Relaxed structures: VPbO2

A uniaxial stress strained VPbO2 along [1-100]. Positive strain is tensile. Indices refer to the conventional cell of the ordered crystal (R-3m). The atoms and the rest of the lattice relaxed, so that the only stress is the imposed one.

VPbO2 (R-3m), spin-polarized, relaxed in PBEsol:
{"group": "R-3m", "cell": {"a": 3.093, "c": 20.613}, "sites": [["O", "6c", 0, 0, 0.1205], ["Pb", "3a", 0, 0, 0], ["V", "3b", 0, 0, 0.5]]}

VPbO2 (R-3m), spin-polarized, relaxed in r2SCAN:
{"group": "R-3m", "cell": {"a": 3.117, "c": 20.621}, "sites": [["O", "6c", 0, 0, 0.119], ["Pb", "3a", 0, 0, 0], ["V", "3b", 0, 0, 0.5]]}

VPbO2 (R-3m), +1% uniaxial strain along [1-100], spin-polarized, relaxed in PBEsol:
{"group": "C2/m", "cell": {"a": 5.41, "b": 3.044, "c": 7.123, "beta": 104.86}, "sites": [["O", "4i", 0.1217, 0, 0.361], ["Pb", "2a", 0, 0, 0], ["V", "2d", 0, 0.5, 0.5]]}

VPbO2 (R-3m), +1% uniaxial strain along [1-100], spin-polarized, relaxed in r2SCAN:
{"group": "C2/m", "cell": {"a": 5.453, "b": 3.075, "c": 7.045, "beta": 103.43}, "sites": [["O", "4i", 0.1201, 0, 0.3593], ["Pb", "2a", 0, 0, 0], ["V", "2d", 0, 0.5, 0.5]]}

VPbO2 (R-3m), +1% uniaxial strain along [1-100], spin-polarized, relaxed in HSE06:
{"group": "C2/m", "cell": {"a": 5.466, "b": 3.079, "c": 6.981, "beta": 103.74}, "sites": [["O", "4i", 0.1176, 0, 0.356], ["Pb", "2a", 0, 0, 0], ["V", "2d", 0, 0.5, 0.5]]}

VPbO2 (R-3m), +2% uniaxial strain along [1-100], spin-polarized, relaxed in PBEsol:
{"group": "C2/m", "cell": {"a": 5.464, "b": 3.031, "c": 7.113, "beta": 105.06}, "sites": [["O", "4i", 0.1223, 0, 0.3614], ["Pb", "2a", 0, 0, 0], ["V", "2d", 0, 0.5, 0.5]]}

VPbO2 (R-3m), +2% uniaxial strain along [1-100], spin-polarized, relaxed in r2SCAN:
{"group": "C2/m", "cell": {"a": 5.507, "b": 3.065, "c": 7.047, "beta": 103.8}, "sites": [["O", "4i", 0.1198, 0, 0.3598], ["Pb", "2a", 0, 0, 0], ["V", "2d", 0, 0.5, 0.5]]}

VPbO2 (R-3m), +2% uniaxial strain along [1-100], spin-polarized, relaxed in HSE06:
{"group": "C2/m", "cell": {"a": 5.52, "b": 3.071, "c": 6.984, "beta": 104.12}, "sites": [["O", "4i", 0.1175, 0, 0.3565], ["Pb", "2a", 0, 0, 0], ["V", "2d", 0, 0.5, 0.5]]}

VPbO2 (R-3m), +3% uniaxial strain along [1-100], spin-polarized, relaxed in PBEsol:
{"group": "C2/m", "cell": {"a": 5.517, "b": 3.022, "c": 7.105, "beta": 105.3}, "sites": [["O", "4i", 0.1224, 0, 0.3619], ["Pb", "2a", 0, 0, 0], ["V", "2d", 0, 0.5, 0.5]]}

VPbO2 (R-3m), +3% uniaxial strain along [1-100], spin-polarized, relaxed in r2SCAN:
{"group": "C2/m", "cell": {"a": 5.561, "b": 3.058, "c": 7.046, "beta": 104.1}, "sites": [["O", "4i", 0.1197, 0, 0.3603], ["Pb", "2a", 0, 0, 0], ["V", "2d", 0, 0.5, 0.5]]}

VPbO2 (R-3m), +3% uniaxial strain along [1-100], spin-polarized, relaxed in HSE06:
{"group": "C2/m", "cell": {"a": 5.574, "b": 3.063, "c": 6.984, "beta": 104.41}, "sites": [["O", "4i", 0.1176, 0, 0.3569], ["Pb", "2a", 0, 0, 0], ["V", "2d", 0, 0.5, 0.5]]}

VPbO2 (R-3m), +3% uniaxial strain along [1-100], other dimensions held, spin-polarized, relaxed in PBEsol:
{"group": "C2/m", "cell": {"a": 5.517, "b": 3.093, "c": 7.113, "beta": 104.98}, "sites": [["O", "4i", 0.1232, 0, 0.3642], ["Pb", "2a", 0, 0, 0], ["V", "2d", 0, 0.5, 0.5]]}

VPbO2 (R-3m), +3% uniaxial strain along [1-100], other dimensions held, spin-polarized, relaxed in r2SCAN:
{"group": "C2/m", "cell": {"a": 5.561, "b": 3.117, "c": 7.119, "beta": 105.09}, "sites": [["O", "4i", 0.1159, 0, 0.3617], ["Pb", "2a", 0, 0, 0], ["V", "2d", 0, 0.5, 0.5]]}

VPbO2 (R-3m), +3% uniaxial strain along [1-100], other dimensions held, spin-polarized, relaxed in HSE06:
{"group": "C2/m", "cell": {"a": 5.574, "b": 3.124, "c": 7.05, "beta": 105.28}, "sites": [["O", "4i", 0.1142, 0, 0.358], ["Pb", "2a", 0, 0, 0], ["V", "2d", 0, 0.5, 0.5]]}
